Crystal record: Cs2LiVO4 (Cmc21)

The starting structure is Materials Project mp-541190.

Method
VASP relaxed the atoms and the lattice in PBE+U, with PBE PAW potentials (Li_sv, O, V_pv, Cs_sv), a 520 eV cutoff, Gaussian smearing of 0.05 eV, U = 3.25 eV on V d and 4×4×3 k-points along the computed cell's own vectors. r2SCAN was run once at that geometry, with no U, from the same starting spins. The spins are collinear and spin–orbit coupling is left out, so no moment has an orbital part. An atom's moment is the part within a sphere round it, so the atoms' moments needn't add up to the cell's.

Computing times, on virtual CPUs of a shared Intel Xeon server
Method | k-points | Work | Runs | Total CPU time
PBE+U (VASP) | 4×4×3 | 1 cell of 16 atoms, relaxed | 3 | 28 min
r2SCAN (VASP) | 4×4×3 | 1 cell of 16 atoms, fixed geometry | 1 | 32 min
A total includes any relaxation, mostly from another method's geometry, and further runs for band edges, spin states, other properties or references, whose cells and meshes can differ.

The PBE+U formation energy is against the pure elements, each relaxed by the same method but with no U on V. It includes the fitted corrections of Wang et al. (2021) that the Materials Project uses: −0.687 eV for each O and −1.700 eV for each V. In a test on known compounds, such values lay typically 0.05 eV per atom from measured enthalpies, and over 0.18 in one case of ten. It doesn't show whether the crystal is stable against other compounds.

Results
Property | Method and value
Net spin moment of the 16-atom cell | PBE+U gives 0.00 μB, r2SCAN gives 0.00 μB
Formation energy | PBE+U gives −2.387 eV/atom
Volume | PBE+U gives 19.96 Å³ per atom

In PBE+U the state given has no atom with a moment of 0.1 μB or more, and a gap at the computed k-points. Its spins started with sizes of 3 μB on V. The crystal was first relaxed from a start with parallel spins, and one other pattern of signs was then tried at that geometry. That ended with much the same moments as the first. An order that wasn't tried may lie lower. The relaxation kept the symmetry of the atoms and their starting spins. Any distortions of under 0.02 Å were then averaged out.

Structure
The crystal is orthorhombic, Cmc21 (No. 36), with a = 6.119 Å, b = 12.540 Å, c = 8.323 Å. These and the sites are of the conventional cell, and the computed one has 16 atoms.

Element | Site | Position | Spin moment in PBE+U (μB) | Spin moment in r2SCAN (μB)
Li | 4a | 0, 0.2040, 0.6770 | 0.00 | 0.00
O | 8b | 0.2356, 0.3350, 0.2893 | 0.00 | 0.00
O | 4a | 0, 0.6397, 0.0842 | 0.00 | 0.00
O | 4a | 0, 0.1627, 0.4406 | 0.00 | 0.00
V | 4a | 0, 0.2994, 0.3955 | 0.00 | 0.00
Cs | 4a | 0, 0.6070, 0.4570 | 0.00 | 0.00
Cs | 4a | 0, 0.0721, 0.0880 | 0.00 | 0.00

Experiment
The measured lattice constant a is 6.105 Å (Hoppe and Kissel, 1989), while PBE+U gives 6.119 Å. The measured lattice constant b is 12.226 Å (Hoppe and Kissel, 1989), while PBE+U gives 12.540 Å. The measured lattice constant c is 8.155 Å (Hoppe and Kissel, 1989), while PBE+U gives 8.323 Å.